Relaxed structures: Ga2IBr

In Ga2IBr, every Ga atom was replaced by Al or In. Each began in the structure of Ga2IBr, and the atoms and the lattice relaxed within its symmetry.

Ga2IBr (C2/m), relaxed in rev-vdW-DF2 (VASP):
{"group": "C2/m", "cell": {"a": 8.868, "b": 4.654, "c": 13.966, "beta": 104.53}, "sites": [["Br", "4i", 0.0546, 0, 0.638], ["Ga", "4i", 0.2021, 0, 0.5], ["Ga", "4i", 0.2048, 0.5, 0.0001], ["I", "4i", 0.0618, 0.5, 0.1565]]}

Al2IBr (C2/m), relaxed in r2SCAN+D3(BJ) (VASP):
{"group": "C2/m", "cell": {"a": 9.066, "b": 4.744, "c": 13.813, "beta": 104.98}, "sites": [["Al", "4i", 0.1936, 0, 0.5001], ["Al", "4i", 0.1982, 0.5, 0.0001], ["Br", "4i", 0.053, 0, 0.6349], ["I", "4i", 0.0609, 0.5, 0.155]]}

In2IBr (C2/m), unstable to distortion according to a learned potential, relaxed in rev-vdW-DF2 (VASP):
{"group": "C2/m", "cell": {"a": 10.85, "b": 5.508, "c": 11.474, "beta": 112.19}, "sites": [["Br", "4i", 0.0678, 0, 0.67], ["I", "4i", 0.0698, 0.5, 0.1855], ["In", "4i", 0.2055, 0, 0.508], ["In", "4i", 0.2152, 0.5, 0.012]]}

In2IBr (C2/m), unstable to distortion according to a learned potential, relaxed in r2SCAN+D3(BJ) (VASP) (doubtful: it relaxed to a cell whose proportions differ from the given one's by over 8%):
{"group": "C2/m", "cell": {"a": 10.401, "b": 5.317, "c": 12.173, "beta": 110.1}, "sites": [["Br", "4i", 0.0632, 0, 0.6584], ["I", "4i", 0.0704, 0.5, 0.178], ["In", "4i", 0.2027, 0, 0.5025], ["In", "4i", 0.207, 0.5, 0.0028]]}

Al2IBr (C2/m), held on the lattice of Ga2IBr, relaxed in rev-vdW-DF2 (VASP):
{"group": "C2/m", "cell": {"a": 8.869, "b": 4.654, "c": 13.962, "beta": 104.54}, "sites": [["Al", "4i", 0.1937, 0, 0.5], ["Al", "4i", 0.1973, 0.5, 0.0001], ["Br", "4i", 0.0542, 0, 0.6374], ["I", "4i", 0.0619, 0.5, 0.1574]]}

Al2IBr (C2/m), held on the lattice of Ga2IBr, relaxed in r2SCAN+D3(BJ) (VASP):
{"group": "C2/m", "cell": {"a": 8.796, "b": 4.588, "c": 14.045, "beta": 104.39}, "sites": [["Al", "4i", 0.1916, 0, 0.5], ["Al", "4i", 0.1953, 0.5, 0.0002], ["Br", "4i", 0.0535, 0, 0.6354], ["I", "4i", 0.0613, 0.5, 0.1553]]}
